Relaxed structures: BaMgAg

Films of BaMgAg with (100) faces were cut to different thicknesses. Each has the bulk's composition, and bare surfaces. Indices refer to the conventional cell of the ordered crystal (P4/nmm). The in-plane lattice was held at the bulk's, and all atoms relaxed.

BaMgAg (P4/nmm), relaxed in r2SCAN+SOC:
{"group": "P4/nmm", "origin": 2, "cell": {"a": 4.719, "c": 8.601}, "sites": [["Ag", "2c", 0.25, 0.25, 0.1932], ["Ba", "2c", 0.25, 0.25, 0.6666], ["Mg", "2a", 0.25, 0.75, 0]]}

The (100) surface of BaMgAg (P4/nmm), 4.7 Å film, relaxed in PBEsol:
6
Lattice="4.6871 0 0 0 8.257 0 0 0 15.3436" pbc="T T F"
Ba 2.344 3.298 6.099
Mg 0 7.635 6.724
Ag 2.344 6.358 7.455
Ag 0 1.899 7.888
Mg 2.344 0.622 8.62
Ba 0 4.959 9.245

The (100) surface of BaMgAg (P4/nmm), 4.7 Å film, relaxed in r2SCAN+SOC (doubtful: this method may have relaxed the cell to another structure than the given one):
6
Lattice="4.7141 0 0 0 8.6196 0 0 0 15.3436" pbc="T T F"
Ba 2.357 4.036 5.947
Mg 0 7.684 7.07
Ag 0 1.96 7.306
Ag 2.357 6.66 8.037
Mg 2.357 0.935 8.273
Ba 0 4.584 9.397

The (100) surface of BaMgAg (P4/nmm), 7.0 Å film, relaxed in r2SCAN:
9
Lattice="4.7146 0 0 0 8.6337 0 0 0 17.6872" pbc="T T F"
Ba 2.357 2.881 6.468
Ag 2.357 6.956 6.718
Mg 0 8.537 6.707
Mg 2.357 0.125 8.844
Ag 0 1.868 8.844
Ba 0 5.623 8.844
Ag 2.357 6.956 10.969
Mg 0 8.537 10.98
Ba 2.357 2.881 11.219

The (100) surface of BaMgAg (P4/nmm), 7.0 Å film, relaxed in PBEsol:
9
Lattice="4.6871 0 0 0 8.257 0 0 0 17.6872" pbc="T T F"
Ba 2.344 2.828 6.486
Ag 2.344 6.588 6.733
Mg 0 8.151 6.68
Mg 2.344 0.131 8.844
Ag 0 1.806 8.844
Ba 0 5.357 8.844
Ag 2.344 6.588 10.955
Mg 0 8.151 11.007
Ba 2.344 2.828 11.201

The (100) surface of BaMgAg (P4/nmm), 7.0 Å film, relaxed in r2SCAN+SOC:
9
Lattice="4.7141 0 0 0 8.6196 0 0 0 17.6872" pbc="T T F"
Ba 2.357 2.879 6.465
Ag 2.357 6.943 6.719
Mg 0 8.523 6.707
Mg 2.357 0.126 8.844
Ag 0 1.865 8.844
Ba 0 5.611 8.844
Ag 2.357 6.943 10.968
Mg 0 8.523 10.98
Ba 2.357 2.879 11.222

The (100) surface of BaMgAg (P4/nmm), 9.4 Å film, relaxed in r2SCAN:
12
Lattice="4.7146 0 0 0 8.6337 0 0 0 20.0308" pbc="T T F"
Ba 2.357 2.894 6.424
Mg 0 8.461 6.643
Ag 2.357 6.836 6.777
Ag 0 1.753 8.703
Mg 2.357 0.006 8.927
Ba 0 5.673 8.958
Ba 2.357 2.961 11.073
Mg 0 8.628 11.104
Ag 2.357 6.88 11.328
Ag 0 1.798 13.253
Mg 2.357 0.173 13.387
Ba 0 5.74 13.607

The (100) surface of BaMgAg (P4/nmm), 9.4 Å film, relaxed in PBEsol:
12
Lattice="4.6871 0 0 0 8.257 0 0 0 20.0308" pbc="T T F"
Ba 2.344 2.795 6.454
Mg 0 8.033 6.621
Ag 2.344 6.452 6.807
Ag 0 1.693 8.703
Mg 2.344 8.254 8.926
Ba 0 5.377 8.965
Mg 0 0.003 11.104
Ba 2.344 2.88 11.065
Ag 2.344 6.564 11.328
Ag 0 1.805 13.224
Mg 2.344 0.224 13.41
Ba 0 5.462 13.577

The (100) surface of BaMgAg (P4/nmm), 9.4 Å film, relaxed in r2SCAN+SOC:
12
Lattice="4.7141 0 0 0 8.6196 0 0 0 20.0308" pbc="T T F"
Ba 2.357 2.892 6.422
Mg 0 8.443 6.643
Ag 2.357 6.821 6.78
Ag 0 1.751 8.701
Mg 2.357 0.005 8.928
Ba 0 5.661 8.959
Ba 2.357 2.959 11.071
Mg 0 8.614 11.103
Ag 2.357 6.869 11.33
Ag 0 1.799 13.251
Mg 2.357 0.176 13.388
Ba 0 5.728 13.608

The (100) surface of BaMgAg (P4/nmm), 11.7 Å film, relaxed in r2SCAN:
15
Lattice="4.7146 0 0 0 8.6337 0 0 0 22.3744" pbc="T T F"
Ba 2.357 2.949 6.458
Mg 0 8.488 6.655
Ag 2.357 6.888 6.775
Ag 0 1.797 8.731
Mg 2.357 0.07 8.887
Ba 0 5.678 8.945
Mg 0 0.032 11.187
Ba 2.357 2.834 11.187
Ag 2.357 7.024 11.187
Ba 0 5.678 13.43
Mg 2.357 0.07 13.487
Ag 0 1.797 13.643
Ag 2.357 6.888 15.6
Mg 0 8.488 15.719
Ba 2.357 2.949 15.916

The (100) surface of BaMgAg (P4/nmm), 11.7 Å film, relaxed in PBEsol:
15
Lattice="4.6871 0 0 0 8.257 0 0 0 22.3744" pbc="T T F"
Ba 2.344 2.866 6.496
Mg 0 8.084 6.638
Ag 2.344 6.52 6.806
Ag 0 1.754 8.747
Mg 2.344 0.08 8.893
Ba 0 5.403 8.96
Mg 0 0.061 11.187
Ba 2.344 2.779 11.187
Ag 2.344 6.69 11.187
Ba 0 5.403 13.415
Mg 2.344 0.08 13.481
Ag 0 1.754 13.628
Ag 2.344 6.52 15.569
Mg 0 8.084 15.737
Ba 2.344 2.866 15.879

The (100) surface of BaMgAg (P4/nmm), 11.7 Å film, relaxed in r2SCAN+SOC:
15
Lattice="4.7141 0 0 0 8.6196 0 0 0 22.3744" pbc="T T F"
Ba 2.357 2.947 6.456
Mg 0 8.47 6.654
Ag 2.357 6.871 6.777
Ag 0 1.794 8.73
Mg 2.357 0.071 8.887
Ba 0 5.668 8.945
Mg 0 0.038 11.187
Ba 2.357 2.836 11.187
Ag 2.357 7.013 11.187
Ba 0 5.668 13.429
Mg 2.357 0.071 13.488
Ag 0 1.794 13.644
Ag 2.357 6.871 15.598
Mg 0 8.47 15.72
Ba 2.357 2.947 15.919
